Relaxed structures: SnGe2Se3

Biaxial strain was applied to SnGe2Se3 in the (0001) plane. Positive strain is tensile. Indices refer to the conventional cell of the ordered crystal (P-3m1). On the cubic axes of the simpler crystal in which Ge and Sn aren't told apart, (0001) is of the type {111}. The atoms and the rest of the lattice relaxed, so that the only stress is the imposed one.

SnGe2Se3 (P-3m1), +1% biaxial strain in the (0001) plane, relaxed in PBEsol:
{"group": "P-3m1", "cell": {"a": 4.059, "c": 9.795}, "sites": [["Ge", "2d", "1/3", "2/3", 0.8419], ["Se", "1a", 0, 0, 0], ["Se", "2d", "1/3", "2/3", 0.3167], ["Sn", "1b", 0, 0, 0.5]]}

SnGe2Se3 (P-3m1), +2% biaxial strain in the (0001) plane, relaxed in PBEsol:
{"group": "P-3m1", "cell": {"a": 4.099, "c": 9.705}, "sites": [["Ge", "2d", "1/3", "2/3", 0.8418], ["Se", "1a", 0, 0, 0], ["Se", "2d", "1/3", "2/3", 0.317], ["Sn", "1b", 0, 0, 0.5]]}

SnGe2Se3 (P-3m1), +3% biaxial strain in the (0001) plane, relaxed in PBEsol:
{"group": "P-3m1", "cell": {"a": 4.14, "c": 9.615}, "sites": [["Ge", "2d", "1/3", "2/3", 0.8418], ["Se", "1a", 0, 0, 0], ["Se", "2d", "1/3", "2/3", 0.3172], ["Sn", "1b", 0, 0, 0.5]]}

SnGe2Se3 (P-3m1), +3% biaxial strain in the (0001) plane, other dimensions held, relaxed in PBEsol:
{"group": "P-3m1", "cell": {"a": 4.14, "c": 9.885}, "sites": [["Ge", "2d", "1/3", "2/3", 0.8416], ["Se", "1a", 0, 0, 0], ["Se", "2d", "1/3", "2/3", 0.3172], ["Sn", "1b", 0, 0, 0.5]]}
